Tetragonal Fe4CoPdNi2 from first principles

The starting structure is that of FePd (P4/mmm), with 1/2 of the Pd replaced by Ni and 1/4 of the Pd replaced by Co in one ordered arrangement.

The geometry is from PBEsol (VASP, 500 eV cutoff) under symmetry constraints. Single-point runs followed with r2SCAN (VASP). Values from the machine-learned potential PET-OMat-S follow a separate relaxation.

Computing times, on virtual CPUs of a shared AMD EPYC server
Method | k-points | One run
PBEsol (VASP) | 11×11×11 | not given
r2SCAN (VASP) | 11×11×11 | not given
TASK (VASP) | 11×11×11 | not given
PET-OMat-S | n/a | under 1 s on 1 CPU
PBEsol+DMFT (w2dynamics) | 10×10×10 | 13 min on 16 CPUs
One run is the wall time to compute the 8-atom cell from scratch, at fixed geometry with those k-points, plus any analysis of its bands, orbitals and charges, which differs between methods. DMFT's k-points and times are for primitive cells, which can have fewer atoms, and one run covers its bands and all the iterations of its loop.

The density of states is a broadened average over interpolated bands, and can be 20% or more from the value at the Fermi level itself. Bulk Fe4CoPdNi2 was computed with parallel spins. At its relaxed geometry under PBEsol, one antiparallel start ends about 25 meV per magnetic atom higher, and no other order was tried.

The crystal is tetragonal (I4/mmm). Its primitive cell in extended XYZ format, in Å:
8
Lattice="-3.5803 0 0 0 3.5803 0 1.7901 -1.7901 -7.1242" pbc="T T T"
Fe -1.79 0 -1.843
Fe 0 1.79 -1.843
Fe -1.79 0 -5.281
Fe 0 1.79 -5.281
Co 0 0 0
Ni -1.79 1.79 -3.558
Ni 0 0 -3.566
Pd -1.79 1.79 0

Property | Method and value
Formation energy (eV/atom) | PBEsol gives 0.010, PET-OMat-S gives −0.005
Spin moment per atom (μB) | PBEsol gives 1.71, r2SCAN gives 1.85
Volume per atom (Å³) | PBEsol gives 11.41, PET-OMat-S gives 11.89
Bulk modulus (GPa) | PET-OMat-S gives 149
Density of states at E_F (states/eV per atom) | PBEsol gives 0.85, r2SCAN gives 0.74

It has no band gap in PBEsol, and the states at the Fermi level are mainly Fe d and Co d. The force field EAM has no result, as it relaxes the crystal to another structure. Dynamical mean-field theory (PBEsol+DMFT in w2dynamics; U = 7.3 eV and J = 0.88 eV on Co d; U = 6.6 eV and J = 0.82 eV on Fe d; U = 8.5 eV and J = 0.93 eV on Ni d; U = 5.1 eV and J = 0.7 eV on Pd d) describes the paramagnet at 600 K. Such results depend on U and J. The paramagnet is a bad metal, in which d electrons of Fe scatter too strongly to form quasiparticles, so it has no mass enhancement. It has unscreened d moments of up to 2.2 μB.

At 0 K, PET-OMat-S finds no imaginary vibration in a supercell of 32 atoms.